Relaxed structures: AlBN2

In AlBN2, every Al atom was replaced by Sc or In. Each began in the structure of AlBN2, and the atoms and the lattice relaxed within its symmetry.

AlBN2 (Cm), unstable to distortion according to a learned potential, relaxed in rev-vdW-DF2 (VASP):
{"group": "Cm", "cell": {"a": 13.477, "b": 2.716, "c": 7.034, "beta": 118.86}, "sites": [["Al", "2a", 0.1756, 0, 0.5795], ["Al", "2a", 0.3046, 0.5, 0.3871], ["Al", "2a", 0.4135, 0.5, 0.8253], ["B", "2a", 0.0853, 0, 0.1745], ["B", "2a", 0.1074, 0.5, 0.862], ["B", "2a", 0.4138, 0, 0.18], ["N", "2a", 0.0774, 0, 0.9382], ["N", "2a", 0.1451, 0.5, 0.3054], ["N", "2a", 0.1454, 0.5, 0.7122], ["N", "2a", 0.3337, 0, 0.6426], ["N", "2a", 0.3439, 0, 0.2686], ["N", "2a", 0.4543, 0.5, 0.1245]]}

ScBN2 (Cm), relaxed in rev-vdW-DF2 (VASP):
{"group": "Cm", "cell": {"a": 14.501, "b": 2.877, "c": 5.744, "beta": 106.62}, "sites": [["B", "2a", 0.0691, 0, 0.1863], ["B", "2a", 0.0993, 0.5, 0.9335], ["B", "2a", 0.4549, 0, 0.2828], ["N", "2a", 0.0048, 0, 0.3589], ["N", "2a", 0.0387, 0, 0.9096], ["N", "2a", 0.131, 0.5, 0.2394], ["N", "2a", 0.1862, 0.5, 0.8472], ["N", "2a", 0.3131, 0, 0.5327], ["N", "2a", 0.3693, 0, 0.0854], ["Sc", "2a", 0.1704, 0, 0.5939], ["Sc", "2a", 0.2835, 0.5, 0.2282], ["Sc", "2a", 0.3796, 0.5, 0.8021]]}

ScBN2 (Cm), held on the lattice of AlBN2, relaxed in rev-vdW-DF2 (VASP):
{"group": "Cm", "cell": {"a": 13.47, "b": 2.716, "c": 7.036, "beta": 118.85}, "sites": [["B", "2a", 0.0916, 0.5, 0.8409], ["B", "2a", 0.1018, 0, 0.1422], ["B", "2a", 0.452, 0, 0.2148], ["N", "2a", 0.076, 0, 0.9145], ["N", "2a", 0.1361, 0.5, 0.6948], ["N", "2a", 0.1655, 0.5, 0.2681], ["N", "2a", 0.329, 0, 0.681], ["N", "2a", 0.3469, 0, 0.2111], ["N", "2a", 0.4959, 0.5, 0.1844], ["Sc", "2a", 0.1506, 0, 0.4989], ["Sc", "2a", 0.3139, 0.5, 0.9003], ["Sc", "2a", 0.3408, 0.5, 0.4491]]}
